Relaxed structures: In3GaP4

The amount of Te in In3GaP4 was varied, by putting it in place of one P atom in cells of 32, 16 and 8 atoms. In each cell the atoms and the lattice relaxed.

Te substituting for P in In3GaP4 (P-43m), 6.25% Te, relaxed in r2SCAN (VASP):
{"group": "R3m", "cell": {"a": 16.534, "c": 10.145}, "sites": [["Ga", "3a", 0, 0, 0.5289], ["Ga", "9b", 0.167, 0.3339, 0.8308], ["In", "9b", 0.0928, 0.1856, 0.1565], ["In", "9b", 0.1683, 0.0841, 0.8354], ["In", "18c", 0.0017, 0.2504, 0.5004], ["P", "9b", 0, 0.5, 0.2612], ["P", "9b", 0.0875, 0.175, 0.9078], ["P", "9b", 0.162, 0.081, 0.5835], ["P", "18c", 0.085, 0.4104, 0.914], ["Te", "3a", 0, 0, 0.2594]]}

Te substituting for P in In3GaP4 (P-43m), 6.25% Te, relaxed in PBEsol (VASP):
{"group": "R3m", "cell": {"a": 16.456, "c": 10.106}, "sites": [["Ga", "3a", 0, 0, 0.5288], ["Ga", "9b", 0.167, 0.3341, 0.8308], ["In", "9b", 0.0926, 0.1853, 0.1564], ["In", "9b", 0.1682, 0.0841, 0.8352], ["In", "18c", 0.0017, 0.2505, 0.5003], ["P", "9b", 0.0875, 0.175, 0.9076], ["P", "9b", 0.1621, 0.0811, 0.5834], ["P", "9b", 0.1667, 0.3333, 0.5947], ["P", "18c", 0.085, 0.4104, 0.9142], ["Te", "3a", 0, 0, 0.2599]]}

Te substituting for P in In3GaP4 (P-43m), 6.25% Te, relaxed in LDA (GPAW):
{"group": "R3m", "cell": {"a": 16.316, "c": 10.016}, "sites": [["Ga", "3a", 0, 0, 0.2774], ["Ga", "9b", 0.167, 0.334, 0.5809], ["In", "9b", 0.0924, 0.1849, 0.9068], ["In", "9b", 0.1682, 0.0841, 0.585], ["In", "18c", 0.0016, 0.2504, 0.2504], ["P", "9b", 0, 0.5, 0.0099], ["P", "9b", 0.087, 0.1739, 0.6582], ["P", "9b", 0.163, 0.0815, 0.3336], ["P", "18c", 0.0846, 0.4108, 0.6647], ["Te", "3a", 0, 0, 0.0092]]}

Te substituting for P in In3GaP4 (P-43m), 12.5% Te, relaxed in r2SCAN (VASP):
{"group": "R3m", "cell": {"a": 8.341, "c": 20.464}, "sites": [["Ga", "3a", 0, 0, 0.0004], ["Ga", "3a", 0, 0, 0.4885], ["In", "9b", 0.0361, 0.5181, 0.0042], ["In", "9b", 0.1679, 0.3359, 0.8328], ["P", "3a", 0, 0, 0.119], ["P", "9b", 0.0121, 0.506, 0.1278], ["P", "9b", 0.0186, 0.5093, 0.6255], ["Te", "3a", 0, 0, 0.6213]]}

Te substituting for P in In3GaP4 (P-43m), 12.5% Te, relaxed in PBEsol (VASP):
{"group": "R3m", "cell": {"a": 8.302, "c": 20.373}, "sites": [["Ga", "3a", 0, 0, 0.5005], ["Ga", "3a", 0, 0, 0.9881], ["In", "9b", 0.0355, 0.5178, 0.5042], ["In", "9b", 0.168, 0.3361, 0.3328], ["P", "3a", 0, 0, 0.6191], ["P", "9b", 0.0114, 0.5057, 0.628], ["P", "9b", 0.019, 0.5095, 0.1255], ["Te", "3a", 0, 0, 0.121]]}

Te substituting for P in In3GaP4 (P-43m), 12.5% Te, relaxed in LDA (GPAW):
{"group": "R3m", "cell": {"a": 8.226, "c": 20.172}, "sites": [["Ga", "3a", 0, 0, 0.5005], ["Ga", "3a", 0, 0, 0.9884], ["In", "9b", 0.0346, 0.5173, 0.5041], ["In", "9b", 0.168, 0.3359, 0.3329], ["P", "3a", 0, 0, 0.6198], ["P", "9b", 0.0092, 0.5046, 0.6278], ["P", "9b", 0.0173, 0.5086, 0.1253], ["Te", "3a", 0, 0, 0.1211]]}

Te substituting for P in In3GaP4 (P-43m), 25% Te, relaxed in r2SCAN (VASP):
{"group": "R3m", "cell": {"a": 8.566, "c": 10.256}, "sites": [["Ga", "3a", 0, 0, 0.474], ["In", "9b", 0.1845, 0.3689, 0.839], ["P", "9b", 0.1748, 0.3496, 0.0884], ["Te", "3a", 0, 0, 0.7437]]}

Te substituting for P in In3GaP4 (P-43m), 25% Te, relaxed in PBEsol (VASP):
{"group": "R3m", "cell": {"a": 8.525, "c": 10.196}, "sites": [["Ga", "3a", 0, 0, 0.4741], ["In", "9b", 0.1844, 0.3688, 0.8388], ["P", "9b", 0.1748, 0.3496, 0.0885], ["Te", "3a", 0, 0, 0.7438]]}

Te substituting for P in In3GaP4 (P-43m), 25% Te, relaxed in LDA (GPAW):
{"group": "R3m", "cell": {"a": 8.448, "c": 10.062}, "sites": [["Ga", "3a", 0, 0, 0.4741], ["In", "9b", 0.1838, 0.3676, 0.8387], ["P", "9b", 0.1736, 0.3473, 0.0886], ["Te", "3a", 0, 0, 0.7441]]}
